Relaxed structures: CuMoO4

The amount of H in CuMoO4 was varied, by putting it in place of one O atom (next to 1 Cu and 2 Mo) in cells of 24 and 12 atoms. In each cell the atoms and the lattice relaxed.

H substituting for O (next to 1 Cu and 2 Mo) in CuMoO4 (P-1), 6.25% H, spin-polarized, not the ground state, relaxed in r2SCAN:
24
Lattice="-4.4959 4.8562 0.0735 4.8986 4.8349 -0.0442 3.8622 -0.0947 -5.8572" pbc="T T T"
O 2.772 5.056 -5.301
O 7.637 5.05 -5.252
O 5.589 6.837 -5.158
H 5.339 1.91 -5.095
Mo 6.699 3.622 -4.878
Mo 1.922 3.524 -4.785
Cu 4.398 5.948 -3.883
Cu -0.193 6.018 -3.917
O 3.14 2.734 -3.801
O 3.255 7.515 -3.772
O 5.453 4.292 -3.7
O 0.774 4.304 -3.597
O -1.224 5.242 -2.215
O 3.493 5.284 -2.209
O 1.1 6.859 -2.077
O 0.991 2.067 -1.953
Cu -0.162 3.602 -1.994
Cu 4.509 3.616 -2.033
Mo 2.312 6.105 -1.062
Mo -2.299 5.997 -0.997
O -1.346 2.769 -0.687
O -1.172 7.597 -0.585
O -3.297 4.605 -0.486
O 1.488 4.604 -0.498

H substituting for O (next to 1 Cu and 2 Mo) in CuMoO4 (P-1), 6.25% H, spin-polarized, not the ground state, relaxed in PBEsol:
24
Lattice="-4.4503 4.8454 0.1201 4.839 4.8148 -0.0577 3.8562 -0.1197 -5.8766" pbc="T T T"
O 2.781 5.041 -5.292
O 7.58 5.028 -5.297
O 5.539 6.79 -5.166
H 5.293 1.882 -5.107
Mo 6.622 3.598 -4.912
Mo 1.899 3.498 -4.793
Cu 4.34 5.911 -3.896
Cu -0.174 6.001 -3.877
O 3.133 2.705 -3.812
O 3.226 7.468 -3.765
O 5.401 4.271 -3.714
O 0.776 4.298 -3.588
O -1.188 5.206 -2.2
O 3.469 5.245 -2.201
O 1.096 6.831 -2.056
O 0.985 2.044 -1.951
Cu -0.132 3.577 -1.974
Cu 4.491 3.593 -2.027
Mo -2.235 5.97 -0.961
Mo 2.314 6.069 -1.037
O -1.315 2.762 -0.66
O 1.45 4.559 -0.49
O -1.154 7.57 -0.545
O -3.259 4.571 -0.449

H substituting for O (next to 1 Cu and 2 Mo) in CuMoO4 (P-1), 6.25% H, spin-polarized, not the ground state, relaxed in r2SCAN0:
24
Lattice="-4.5339 4.8202 0.0166 4.9211 4.7821 -0.042 3.8511 -0.0667 -5.7994" pbc="T T T"
O 2.724 5.032 -5.253
O 7.594 5.005 -5.231
H 5.418 2.023 -5.113
O 5.591 6.779 -5.127
Mo 6.718 3.575 -4.829
Mo 1.896 3.521 -4.723
Cu -0.236 5.974 -4.11
Cu 4.403 5.894 -3.876
O 3.088 2.755 -3.763
O 3.235 7.465 -3.803
O 5.458 4.24 -3.669
O 0.745 4.223 -3.554
O -1.274 5.197 -2.164
O 3.499 5.24 -2.221
Cu 4.503 3.561 -2.057
O 1.124 6.814 -2.065
Cu -0.183 3.592 -1.958
O 0.995 2.058 -1.92
Mo 2.308 6.049 -1.082
Mo -2.357 5.962 -1.018
O -1.381 2.741 -0.695
O -1.17 7.549 -0.662
O -3.337 4.604 -0.48
O 1.5 4.575 -0.525

H substituting for O (next to 1 Cu and 2 Mo) in CuMoO4 (P-1), 6.25% H, spin-polarized, not the ground state, relaxed in HSE06:
24
Lattice="-4.5847 4.7866 -0.0768 5.1131 4.8738 0.1027 3.8012 -0.0399 -5.8084" pbc="T T T"
O 2.689 5.045 -5.307
O 7.733 5.075 -5.098
H 5.477 2.032 -5.038
O 5.726 6.875 -5.025
Mo 1.883 3.537 -4.778
Mo 6.834 3.65 -4.77
Cu -0.304 5.956 -4.178
O 3.085 2.776 -3.818
Cu 4.525 5.977 -3.787
O 3.282 7.486 -3.828
O 0.712 4.227 -3.601
O 5.546 4.299 -3.598
O -1.276 5.223 -2.192
O 3.62 5.322 -2.145
Cu -0.206 3.605 -1.999
Cu 4.58 3.611 -2.014
O 1.23 6.894 -1.975
O 1.039 2.136 -1.837
Mo -2.382 5.975 -1.029
Mo 2.422 6.142 -0.989
O -1.421 2.735 -0.753
O -1.133 7.584 -0.694
O -3.354 4.62 -0.513
O 1.647 4.667 -0.423

H substituting for O (next to 1 Cu and 2 Mo) in CuMoO4 (P-1), 12.5% H, spin-polarized, not the ground state, relaxed in r2SCAN:
12
Lattice="4.6357 -0.055 -0.1594 0.1524 4.8066 0.0145 0.6933 0.0798 5.8336" pbc="T T T"
O 3.425 0.32 0.468
H 1.41 2.076 0.737
Mo 2.67 3.637 0.966
Cu 0.344 1.245 1.816
O 3.786 2.719 1.96
O 1.477 4.333 2.14
O 3.959 0.407 3.485
O 1.651 2.063 3.787
Cu 0.576 3.662 3.87
Mo 2.915 1.212 4.669
O 3.976 2.759 5.11
O 2.065 4.61 5.284

H substituting for O (next to 1 Cu and 2 Mo) in CuMoO4 (P-1), 12.5% H, spin-polarized, not the ground state, relaxed in PBEsol:
12
Lattice="4.598 -0.0483 -0.1698 0.1581 4.8043 0.0133 0.6735 0.0798 5.7981" pbc="T T T"
O 3.404 0.344 0.461
H 1.39 2.046 0.725
Mo 2.648 3.65 0.933
Cu 0.34 1.253 1.83
O 3.761 2.722 1.935
O 1.455 4.347 2.116
O 3.932 0.412 3.457
O 1.617 2.058 3.758
Cu 0.578 3.662 3.847
Mo 2.885 1.212 4.65
O 3.938 2.77 5.067
O 2.033 4.587 5.24

H substituting for O (next to 1 Cu and 2 Mo) in CuMoO4 (P-1), 12.5% H, spin-polarized, not the ground state, relaxed in r2SCAN0:
12
Lattice="4.6958 -0.0586 -0.0941 0.1498 4.7474 0.0047 0.7846 0.0636 5.8444" pbc="T T T"
O 3.421 0.311 0.498
H 1.497 2.132 0.698
Mo 2.711 3.576 1.033
Cu 0.37 1.197 1.621
O 3.823 2.694 1.985
O 1.53 4.198 2.216
O 4.039 0.366 3.575
Cu 5.305 3.518 3.772
O 1.779 2.05 3.888
Mo 3.022 1.183 4.731
O 4.116 2.712 5.148
O 2.172 4.577 5.365

H substituting for O (next to 1 Cu and 2 Mo) in CuMoO4 (P-1), 12.5% H, spin-polarized, not the ground state, relaxed in HSE06:
12
Lattice="4.8365 0.0202 0.0467 0.2371 4.7681 0.0101 0.9889 0.0762 5.9756" pbc="T T T"
O 3.528 0.347 0.605
H 1.65 2.146 0.776
Mo 2.915 3.621 1.099
Cu 0.404 1.144 1.58
O 4.035 2.741 2.053
O 1.696 4.206 2.287
O 4.287 0.45 3.807
Cu 5.61 3.604 3.959
O 2.039 2.147 4.101
Mo 3.26 1.276 4.968
O 4.432 2.806 5.34
O 2.521 4.699 5.62
